Relaxed structures: SiC

The amount of Pb in SiC was varied, by putting it in place of one Si atom in cells of 72, 48 and 32 atoms. In each cell the atoms and the lattice relaxed.

Pb substituting for Si in SiC (P63mc), 2.78% Pb, relaxed in HSE06:
{"group": "P3m1", "cell": {"a": 9.262, "c": 10.132}, "sites": [["C", "1a", 0, 0, 0.2172], ["C", "1a", 0, 0, 0.6927], ["C", "1b", "1/3", "2/3", 0.1896], ["C", "1b", "1/3", "2/3", 0.6902], ["C", "1c", "2/3", "1/3", 0.1895], ["C", "1c", "2/3", "1/3", 0.6899], ["C", "3d", 0.1111, 0.5556, 0.9399], ["C", "3d", 0.1114, 0.5557, 0.4394], ["C", "3d", 0.1124, 0.2248, 0.4448], ["C", "3d", 0.1247, 0.2494, 0.9316], ["C", "3d", 0.4438, 0.2219, 0.9401], ["C", "3d", 0.4445, 0.2223, 0.4393], ["C", "6e", 0.0004, 0.3329, 0.1901], ["C", "6e", 0.3355, 0.0011, 0.6887], ["Pb", "1a", 0, 0, 0.0054], ["Si", "1a", 0, 0, 0.5038], ["Si", "1b", "1/3", "2/3", 0.0016], ["Si", "1b", "1/3", "2/3", 0.502], ["Si", "1c", "2/3", "1/3", 0.0017], ["Si", "1c", "2/3", "1/3", 0.5016], ["Si", "3d", 0.1107, 0.5554, 0.7521], ["Si", "3d", 0.1113, 0.5556, 0.2518], ["Si", "3d", 0.1127, 0.2253, 0.2588], ["Si", "3d", 0.1135, 0.2269, 0.7482], ["Si", "3d", 0.4444, 0.2222, 0.2516], ["Si", "3d", 0.4447, 0.2223, 0.7519], ["Si", "6e", 0.0015, 0.3378, 0.0014], ["Si", "6e", 0.335, 0.0005, 0.5025]]}

Pb substituting for Si in SiC (P63mc), 2.78% Pb, relaxed in PBEsol:
{"group": "P3m1", "cell": {"a": 9.277, "c": 10.154}, "sites": [["C", "1a", 0, 0, 0.218], ["C", "1a", 0, 0, 0.6926], ["C", "1b", "1/3", "2/3", 0.1895], ["C", "1b", "1/3", "2/3", 0.6902], ["C", "1c", "2/3", "1/3", 0.1894], ["C", "1c", "2/3", "1/3", 0.6899], ["C", "3d", 0.1112, 0.5556, 0.9399], ["C", "3d", 0.1114, 0.5557, 0.4393], ["C", "3d", 0.1124, 0.2249, 0.4448], ["C", "3d", 0.125, 0.25, 0.9312], ["C", "3d", 0.4438, 0.2219, 0.9401], ["C", "3d", 0.4445, 0.2223, 0.4392], ["C", "6e", 0.0004, 0.3329, 0.19], ["C", "6e", 0.3355, 0.0012, 0.6887], ["Pb", "1a", 0, 0, 0.0056], ["Si", "1a", 0, 0, 0.5037], ["Si", "1b", "1/3", "2/3", 0.0016], ["Si", "1b", "1/3", "2/3", 0.502], ["Si", "1c", "2/3", "1/3", 0.0017], ["Si", "1c", "2/3", "1/3", 0.5017], ["Si", "3d", 0.1107, 0.5554, 0.7522], ["Si", "3d", 0.1113, 0.5557, 0.2518], ["Si", "3d", 0.1128, 0.2256, 0.2589], ["Si", "3d", 0.1134, 0.2268, 0.748], ["Si", "3d", 0.4444, 0.2222, 0.2516], ["Si", "3d", 0.4447, 0.2223, 0.752], ["Si", "6e", 0.0014, 0.3377, 0.0015], ["Si", "6e", 0.3351, 0.0006, 0.5025]]}

Pb substituting for Si in SiC (P63mc), 2.78% Pb, relaxed in r2SCAN:
{"group": "P3m1", "cell": {"a": 9.277, "c": 10.157}, "sites": [["C", "1a", 0, 0, 0.2178], ["C", "1a", 0, 0, 0.6928], ["C", "1b", "1/3", "2/3", 0.1896], ["C", "1b", "1/3", "2/3", 0.6902], ["C", "1c", "2/3", "1/3", 0.1894], ["C", "1c", "2/3", "1/3", 0.6898], ["C", "3d", 0.1111, 0.5556, 0.9399], ["C", "3d", 0.1113, 0.5557, 0.4394], ["C", "3d", 0.1124, 0.2248, 0.4447], ["C", "3d", 0.1251, 0.2503, 0.9313], ["C", "3d", 0.4437, 0.2219, 0.94], ["C", "3d", 0.4445, 0.2222, 0.4393], ["C", "6e", 0.0004, 0.3329, 0.19], ["C", "6e", 0.3354, 0.0011, 0.6886], ["Pb", "1a", 0, 0, 0.0054], ["Si", "1a", 0, 0, 0.504], ["Si", "1b", "1/3", "2/3", 0.0016], ["Si", "1b", "1/3", "2/3", 0.502], ["Si", "1c", "2/3", "1/3", 0.0017], ["Si", "1c", "2/3", "1/3", 0.5016], ["Si", "3d", 0.1107, 0.5553, 0.7521], ["Si", "3d", 0.1113, 0.5556, 0.2519], ["Si", "3d", 0.1127, 0.2253, 0.2589], ["Si", "3d", 0.1135, 0.2271, 0.7483], ["Si", "3d", 0.4444, 0.2222, 0.2517], ["Si", "3d", 0.4447, 0.2223, 0.7519], ["Si", "6e", 0.0015, 0.3378, 0.0014], ["Si", "6e", 0.335, 0.0005, 0.5025]]}

Pb substituting for Si in SiC (P63mc), 4.17% Pb, relaxed in HSE06:
{"group": "R3", "cell": {"a": 10.722, "c": 15.241}, "sites": [["C", "3a", 0, 0, 0.31], ["C", "3a", 0, 0, 0.6269], ["C", "3a", 0, 0, 0.9615], ["C", "9b", 0.0003, 0.1887, 0.1208], ["C", "9b", 0.0006, 0.5001, 0.9606], ["C", "9b", 0.0008, 0.6683, 0.1264], ["C", "9b", 0.0013, 0.5017, 0.2926], ["C", "9b", 0.0027, 0.1671, 0.4625], ["C", "9b", 0.1656, 0.0029, 0.7936], ["C", "9b", 0.1676, 0.3354, 0.9584], ["Pb", "3a", 0, 0, 0.169], ["Si", "3a", 0, 0, 0.502], ["Si", "3a", 0, 0, 0.8353], ["Si", "9b", 0, 0.1705, 0.9988], ["Si", "9b", 0.0003, 0.1685, 0.3386], ["Si", "9b", 0.0008, 0.6673, 0.0011], ["Si", "9b", 0.0049, 0.5014, 0.5001], ["Si", "9b", 0.1652, 0.8318, 0.5016], ["Si", "9b", 0.1661, 0.0003, 0.6682], ["Si", "9b", 0.1675, 0.3382, 0.1686]]}

Pb substituting for Si in SiC (P63mc), 4.17% Pb, relaxed in PBEsol:
{"group": "R3", "cell": {"a": 10.739, "c": 15.276}, "sites": [["C", "3a", 0, 0, 0.2935], ["C", "3a", 0, 0, 0.6281], ["C", "3a", 0, 0, 0.9772], ["C", "9b", 0.0003, 0.1892, 0.7872], ["C", "9b", 0.0006, 0.5001, 0.6273], ["C", "9b", 0.0008, 0.6683, 0.793], ["C", "9b", 0.0013, 0.5018, 0.9592], ["C", "9b", 0.0027, 0.1671, 0.1292], ["C", "9b", 0.1656, 0.003, 0.4602], ["C", "9b", 0.1677, 0.3354, 0.6249], ["Pb", "3a", 0, 0, 0.8359], ["Si", "3a", 0, 0, 0.1686], ["Si", "3a", 0, 0, 0.502], ["Si", "9b", 0, 0.1704, 0.6653], ["Si", "9b", 0.0002, 0.1687, 0.0054], ["Si", "9b", 0.0009, 0.6673, 0.6678], ["Si", "9b", 0.005, 0.5016, 0.1668], ["Si", "9b", 0.1652, 0.8318, 0.1683], ["Si", "9b", 0.1661, 0.0003, 0.3349], ["Si", "9b", 0.1676, 0.3382, 0.8354]]}

Pb substituting for Si in SiC (P63mc), 4.17% Pb, relaxed in r2SCAN:
{"group": "R3", "cell": {"a": 10.74, "c": 15.281}, "sites": [["C", "3a", 0, 0, 0.3104], ["C", "3a", 0, 0, 0.6269], ["C", "3a", 0, 0, 0.9615], ["C", "9b", 0.0002, 0.1894, 0.1206], ["C", "9b", 0.0006, 0.5001, 0.9606], ["C", "9b", 0.0008, 0.6683, 0.1263], ["C", "9b", 0.0013, 0.5017, 0.2925], ["C", "9b", 0.0027, 0.1671, 0.4625], ["C", "9b", 0.1655, 0.0029, 0.7936], ["C", "9b", 0.1676, 0.3354, 0.9583], ["Pb", "3a", 0, 0, 0.169], ["Si", "3a", 0, 0, 0.5021], ["Si", "3a", 0, 0, 0.8353], ["Si", "9b", 0.0003, 0.1685, 0.3387], ["Si", "9b", 0.0008, 0.6673, 0.0011], ["Si", "9b", 0.005, 0.5014, 0.5001], ["Si", "9b", 0.1627, 0.4961, 0.6655], ["Si", "9b", 0.1652, 0.8318, 0.5016], ["Si", "9b", 0.1661, 0.0003, 0.6683], ["Si", "9b", 0.1674, 0.3382, 0.1686]]}

Pb substituting for Si in SiC (P63mc), 6.25% Pb, relaxed in HSE06:
32
Lattice="0 -5.3809 -5.1014 0 5.3812 -5.1017 6.2137 -0.0001 5.1015" pbc="T T T"
C 0 1.792 -8.004
Si 0 -1.748 -7.675
Si 1.573 0.894 -7.567
C 0 -1.56 -5.807
C 3.074 -1.825 -5.723
C 1.556 0.925 -5.67
C 0 3.616 -5.67
Pb 0 -3.59 -5.064
Si 1.562 -0.858 -5.086
Si 4.611 -0.929 -5.085
Si 0 1.806 -5.065
Si 3.091 1.784 -5.085
C 3.087 -3.585 -3.18
C 1.548 -0.919 -3.178
C 4.642 -0.88 -3.177
C 3.127 1.796 -3.18
C 1.572 4.502 -3.177
C 0 1.798 -3.137
Si 1.588 0.874 -2.572
Si 0 -1.773 -2.469
Si 3.107 -1.802 -2.536
Si 4.641 0.893 -2.466
Si 3.106 3.579 -2.536
C 4.465 -4.61 -0.707
C 1.749 0.771 -0.707
C 3.139 -1.825 -0.622
C 4.658 0.925 -0.568
Si 1.602 -0.929 0.016
Si 4.651 -0.858 0.015
Si 3.122 1.784 0.016
C 4.666 -0.919 1.924
Si 4.626 0.874 2.529

Pb substituting for Si in SiC (P63mc), 6.25% Pb, relaxed in PBEsol:
32
Lattice="0 -5.3892 -5.113 0 5.3896 -5.1134 6.2232 -0.0002 5.1132" pbc="T T T"
C 0 1.795 -8.014
Si 0 -1.751 -7.694
Si 1.577 0.894 -7.583
C 0 -1.557 -5.824
C 3.079 -1.827 -5.737
C 1.558 0.927 -5.682
C 0 3.622 -5.682
Pb 0 -3.595 -5.072
Si 1.566 -0.859 -5.097
Si 4.618 -0.932 -5.096
Si 0 1.809 -5.076
Si 3.097 1.788 -5.096
C 3.091 -3.59 -3.188
C 1.55 -0.921 -3.186
C 4.648 -0.881 -3.186
C 3.132 1.799 -3.189
C 1.575 4.509 -3.186
C 0 1.801 -3.146
Si 1.589 0.876 -2.58
Si 0 -1.774 -2.473
Si 3.112 -1.804 -2.541
Si 4.646 0.893 -2.47
Si 3.111 3.585 -2.541
C 4.468 -4.621 -0.713
C 1.756 0.769 -0.713
C 3.145 -1.828 -0.624
C 4.665 0.926 -0.569
Si 1.605 -0.932 0.017
Si 4.657 -0.86 0.016
Si 3.126 1.788 0.018
C 4.674 -0.922 1.927
Si 4.634 0.876 2.533

Pb substituting for Si in SiC (P63mc), 6.25% Pb, relaxed in r2SCAN:
32
Lattice="0 -5.3909 -5.1154 0 5.3911 -5.1156 6.225 -0.0001 5.1155" pbc="T T T"
C 0 1.796 -8.02
Si 0 -1.749 -7.694
Si 1.576 0.896 -7.587
C 0 -1.555 -5.826
C 4.466 0.769 -5.828
C 3.08 -1.829 -5.739
C 1.558 0.927 -5.685
C 0 3.623 -5.686
Pb 0 -3.597 -5.078
Si 1.565 -0.859 -5.1
Si 4.619 -0.931 -5.099
Si 0 1.809 -5.076
Si 3.096 1.787 -5.099
C 3.092 -3.592 -3.19
C 1.551 -0.921 -3.188
C 4.65 -0.881 -3.187
C 3.133 1.799 -3.19
C 1.575 4.51 -3.187
C 0 1.801 -3.145
Si 1.592 0.875 -2.578
Si 0 -1.776 -2.475
Si 3.113 -1.806 -2.543
Si 4.649 0.896 -2.472
Si 3.112 3.585 -2.543
C 1.759 0.768 -0.712
C 3.145 -1.829 -0.624
C 4.667 0.927 -0.57
Si 1.606 -0.931 0.016
Si 4.66 -0.859 0.016
Si 3.129 1.787 0.017
C 4.674 -0.921 1.928
Si 4.633 0.875 2.538
